Relaxed structures: AgInGeSe4

A uniaxial stress strained AgInGeSe4 along [001]. Positive strain is tensile. Indices refer to the conventional cell of the ordered crystal (I-4). The atoms and the rest of the lattice relaxed, so that the only stress is the imposed one.

AgInGeSe4 (I-4), relaxed in AM05 (VASP):
{"group": "I-4", "cell": {"a": 5.755, "c": 11.075}, "sites": [["Ag", "2a", 0, 0, 0], ["Ge", "2b", 0, 0, 0.5], ["In", "2d", 0, 0.5, 0.75], ["Se", "8g", 0.2047, 0.2601, 0.3687]]}

AgInGeSe4 (I-4), relaxed in r2SCAN+D3(BJ) (our DFT code):
{"group": "I-4", "cell": {"a": 5.777, "c": 10.9}, "sites": [["Ag", "2a", 0, 0, 0], ["Ge", "2b", 0, 0, 0.5], ["In", "2d", 0, 0.5, 0.75], ["Se", "8g", 0.2016, 0.2564, 0.3678]]}

AgInGeSe4 (I-4), relaxed in r2SCAN-L (VASP):
{"group": "I-4", "cell": {"a": 5.855, "c": 10.988}, "sites": [["Ag", "2a", 0, 0, 0], ["Ge", "2b", 0, 0, 0.5], ["In", "2d", 0, 0.5, 0.75], ["Se", "8g", 0.2024, 0.2539, 0.3679]]}

AgInGeSe4 (I-4), relaxed in LDA (CP2K):
{"group": "I-4", "cell": {"a": 5.636, "c": 10.863}, "sites": [["Ag", "2a", 0, 0, 0], ["Ge", "2b", 0, 0, 0.5], ["In", "2d", 0, 0.5, 0.75], ["Se", "8g", 0.1969, 0.2674, 0.3663]]}

AgInGeSe4 (I-4), +0.5% uniaxial strain along [001], relaxed in HSE06 (our DFT code):
{"group": "I-4", "cell": {"a": 5.85, "c": 11.061}, "sites": [["Ag", "2a", 0, 0, 0], ["Ge", "2b", 0, 0, 0.5], ["In", "2d", 0, 0.5, 0.75], ["Se", "8g", 0.2059, 0.2488, 0.3698]]}

AgInGeSe4 (I-4), +0.5% uniaxial strain along [001], relaxed in PBEsol (our DFT code):
{"group": "I-4", "cell": {"a": 5.686, "c": 11.02}, "sites": [["Ag", "2a", 0, 0, 0], ["Ge", "2b", 0, 0, 0.5], ["In", "2d", 0, 0.5, 0.75], ["Se", "8g", 0.1996, 0.2653, 0.367]]}

AgInGeSe4 (I-4), +0.5% uniaxial strain along [001], relaxed in r2SCAN (our DFT code):
{"group": "I-4", "cell": {"a": 5.821, "c": 11.048}, "sites": [["Ag", "2a", 0, 0, 0], ["Ge", "2b", 0, 0, 0.5], ["In", "2d", 0, 0.5, 0.75], ["Se", "8g", 0.2045, 0.2527, 0.3694]]}

AgInGeSe4 (I-4), +0.5% uniaxial strain along [001], relaxed in AM05 (VASP):
{"group": "I-4", "cell": {"a": 5.745, "c": 11.13}, "sites": [["Ag", "2a", 0, 0, 0], ["Ge", "2b", 0, 0, 0.5], ["In", "2d", 0, 0.5, 0.75], ["Se", "8g", 0.2048, 0.2601, 0.3689]]}

AgInGeSe4 (I-4), +0.5% uniaxial strain along [001], relaxed in r2SCAN+D3(BJ) (our DFT code):
{"group": "I-4", "cell": {"a": 5.766, "c": 10.954}, "sites": [["Ag", "2a", 0, 0, 0], ["Ge", "2b", 0, 0, 0.5], ["In", "2d", 0, 0.5, 0.75], ["Se", "8g", 0.2017, 0.2565, 0.368]]}

AgInGeSe4 (I-4), +0.5% uniaxial strain along [001], relaxed in r2SCAN-L (VASP):
{"group": "I-4", "cell": {"a": 5.844, "c": 11.039}, "sites": [["Ag", "2a", 0, 0, 0], ["Ge", "2b", 0, 0, 0.5], ["In", "2d", 0, 0.5, 0.75], ["Se", "8g", 0.2023, 0.2541, 0.3681]]}

AgInGeSe4 (I-4), +1% uniaxial strain along [001], relaxed in HSE06 (our DFT code):
{"group": "I-4", "cell": {"a": 5.839, "c": 11.116}, "sites": [["Ag", "2a", 0, 0, 0], ["Ge", "2b", 0, 0, 0.5], ["In", "2d", 0, 0.5, 0.75], ["Se", "8g", 0.206, 0.2489, 0.37]]}

AgInGeSe4 (I-4), +1% uniaxial strain along [001], relaxed in PBEsol (our DFT code):
{"group": "I-4", "cell": {"a": 5.677, "c": 11.075}, "sites": [["Ag", "2a", 0, 0, 0], ["Ge", "2b", 0, 0, 0.5], ["In", "2d", 0, 0.5, 0.75], ["Se", "8g", 0.1997, 0.2653, 0.3673]]}

AgInGeSe4 (I-4), +1% uniaxial strain along [001], relaxed in r2SCAN (our DFT code):
{"group": "I-4", "cell": {"a": 5.81, "c": 11.103}, "sites": [["Ag", "2a", 0, 0, 0], ["Ge", "2b", 0, 0, 0.5], ["In", "2d", 0, 0.5, 0.75], ["Se", "8g", 0.2045, 0.2528, 0.3696]]}

AgInGeSe4 (I-4), +1% uniaxial strain along [001], relaxed in AM05 (VASP):
{"group": "I-4", "cell": {"a": 5.736, "c": 11.185}, "sites": [["Ag", "2a", 0, 0, 0], ["Ge", "2b", 0, 0, 0.5], ["In", "2d", 0, 0.5, 0.75], ["Se", "8g", 0.2049, 0.2601, 0.3692]]}

AgInGeSe4 (I-4), +1% uniaxial strain along [001], relaxed in r2SCAN+D3(BJ) (our DFT code):
{"group": "I-4", "cell": {"a": 5.756, "c": 11.008}, "sites": [["Ag", "2a", 0, 0, 0], ["Ge", "2b", 0, 0, 0.5], ["In", "2d", 0, 0.5, 0.75], ["Se", "8g", 0.2017, 0.2566, 0.3683]]}

AgInGeSe4 (I-4), +1% uniaxial strain along [001], relaxed in r2SCAN-L (VASP):
{"group": "I-4", "cell": {"a": 5.832, "c": 11.094}, "sites": [["Ag", "2a", 0, 0, 0], ["Ge", "2b", 0, 0, 0.5], ["In", "2d", 0, 0.5, 0.75], ["Se", "8g", 0.2023, 0.2542, 0.3683]]}

AgInGeSe4 (I-4), +1.5% uniaxial strain along [001], relaxed in HSE06 (our DFT code):
{"group": "I-4", "cell": {"a": 5.829, "c": 11.171}, "sites": [["Ag", "2a", 0, 0, 0], ["Ge", "2b", 0, 0, 0.5], ["In", "2d", 0, 0.5, 0.75], ["Se", "8g", 0.2061, 0.249, 0.3703]]}

AgInGeSe4 (I-4), +1.5% uniaxial strain along [001], relaxed in PBEsol (our DFT code):
{"group": "I-4", "cell": {"a": 5.668, "c": 11.13}, "sites": [["Ag", "2a", 0, 0, 0], ["Ge", "2b", 0, 0, 0.5], ["In", "2d", 0, 0.5, 0.75], ["Se", "8g", 0.1998, 0.2653, 0.3675]]}

AgInGeSe4 (I-4), +1.5% uniaxial strain along [001], relaxed in r2SCAN (our DFT code):
{"group": "I-4", "cell": {"a": 5.8, "c": 11.158}, "sites": [["Ag", "2a", 0, 0, 0], ["Ge", "2b", 0, 0, 0.5], ["In", "2d", 0, 0.5, 0.75], ["Se", "8g", 0.2046, 0.2529, 0.3698]]}

AgInGeSe4 (I-4), +1.5% uniaxial strain along [001], relaxed in AM05 (VASP):
{"group": "I-4", "cell": {"a": 5.727, "c": 11.241}, "sites": [["Ag", "2a", 0, 0, 0], ["Ge", "2b", 0, 0, 0.5], ["In", "2d", 0, 0.5, 0.75], ["Se", "8g", 0.205, 0.2601, 0.3695]]}

AgInGeSe4 (I-4), +1.5% uniaxial strain along [001], relaxed in r2SCAN+D3(BJ) (our DFT code):
{"group": "I-4", "cell": {"a": 5.745, "c": 11.063}, "sites": [["Ag", "2a", 0, 0, 0], ["Ge", "2b", 0, 0, 0.5], ["In", "2d", 0, 0.5, 0.75], ["Se", "8g", 0.2018, 0.2567, 0.3685]]}

AgInGeSe4 (I-4), +1.5% uniaxial strain along [001], relaxed in r2SCAN-L (VASP):
{"group": "I-4", "cell": {"a": 5.82, "c": 11.149}, "sites": [["Ag", "2a", 0, 0, 0], ["Ge", "2b", 0, 0, 0.5], ["In", "2d", 0, 0.5, 0.75], ["Se", "8g", 0.2023, 0.2544, 0.3685]]}

AgInGeSe4 (I-4), +1.5% uniaxial strain along [001], relaxed in LDA (CP2K):
{"group": "I-4", "cell": {"a": 5.609, "c": 11.025}, "sites": [["Ag", "2a", 0, 0, 0], ["Ge", "2b", 0, 0, 0.5], ["In", "2d", 0, 0.5, 0.75], ["Se", "8g", 0.1972, 0.2675, 0.3671]]}

AgInGeSe4 (I-4), +1.5% uniaxial strain along [001], other dimensions held, relaxed in HSE06 (our DFT code):
{"group": "I-4", "cell": {"a": 5.86, "c": 11.171}, "sites": [["Ag", "2a", 0, 0, 0], ["Ge", "2b", 0, 0, 0.5], ["In", "2d", 0, 0.5, 0.75], ["Se", "8g", 0.2073, 0.2472, 0.3707]]}

AgInGeSe4 (I-4), +1.5% uniaxial strain along [001], other dimensions held, relaxed in PBEsol (our DFT code):
{"group": "I-4", "cell": {"a": 5.696, "c": 11.13}, "sites": [["Ag", "2a", 0, 0, 0], ["Ge", "2b", 0, 0, 0.5], ["In", "2d", 0, 0.5, 0.75], ["Se", "8g", 0.2011, 0.2637, 0.368]]}

AgInGeSe4 (I-4), +1.5% uniaxial strain along [001], other dimensions held, relaxed in r2SCAN (our DFT code):
{"group": "I-4", "cell": {"a": 5.832, "c": 11.158}, "sites": [["Ag", "2a", 0, 0, 0], ["Ge", "2b", 0, 0, 0.5], ["In", "2d", 0, 0.5, 0.75], ["Se", "8g", 0.2058, 0.2511, 0.3703]]}

AgInGeSe4 (I-4), +1.5% uniaxial strain along [001], other dimensions held, relaxed in AM05 (VASP):
{"group": "I-4", "cell": {"a": 5.754, "c": 11.241}, "sites": [["Ag", "2a", 0, 0, 0], ["Ge", "2b", 0, 0, 0.5], ["In", "2d", 0, 0.5, 0.75], ["Se", "8g", 0.2063, 0.2584, 0.3699]]}

AgInGeSe4 (I-4), +1.5% uniaxial strain along [001], other dimensions held, relaxed in r2SCAN+D3(BJ) (our DFT code):
{"group": "I-4", "cell": {"a": 5.777, "c": 11.063}, "sites": [["Ag", "2a", 0, 0, 0], ["Ge", "2b", 0, 0, 0.5], ["In", "2d", 0, 0.5, 0.75], ["Se", "8g", 0.203, 0.255, 0.3689]]}

AgInGeSe4 (I-4), +1.5% uniaxial strain along [001], other dimensions held, relaxed in r2SCAN-L (VASP):
{"group": "I-4", "cell": {"a": 5.856, "c": 11.149}, "sites": [["Ag", "2a", 0, 0, 0], ["Ge", "2b", 0, 0, 0.5], ["In", "2d", 0, 0.5, 0.75], ["Se", "8g", 0.2037, 0.2524, 0.3689]]}
